Relaxed structures: Ga3AlAs2Sb2

In Ga3AlAs2Sb2, every Sb atom was replaced by P or Bi. Each began in the structure of Ga3AlAs2Sb2, and the atoms and the lattice relaxed within its symmetry.

Ga3AlAs2P2 (P3m1), relaxed in PBE (VASP):
{"group": "P3m1", "cell": {"a": 3.965, "c": 13.061}, "sites": [["Al", "1b", "1/3", "2/3", 0.5035], ["As", "1c", "2/3", "1/3", 0.4371], ["As", "1c", "2/3", "1/3", 0.9368], ["Ga", "1b", "1/3", "2/3", 0.004], ["Ga", "1c", "2/3", "1/3", 0.2464], ["Ga", "1c", "2/3", "1/3", 0.7461], ["P", "1b", "1/3", "2/3", 0.1874], ["P", "1b", "1/3", "2/3", 0.6867]]}

Ga3AlAs2Bi2 (P3m1), held on the lattice of Ga3AlAs2Sb2, relaxed in PBE (VASP):
{"group": "P3m1", "cell": {"a": 4.218, "c": 13.909}, "sites": [["Al", "1b", "1/3", "2/3", 0.4877], ["As", "1c", "2/3", "1/3", 0.4397], ["As", "1c", "2/3", "1/3", 0.9384], ["Bi", "1b", "1/3", "2/3", 0.1854], ["Bi", "1b", "1/3", "2/3", 0.6841], ["Ga", "1b", "1/3", "2/3", 0.989], ["Ga", "1c", "2/3", "1/3", 0.2622], ["Ga", "1c", "2/3", "1/3", 0.7615]]}
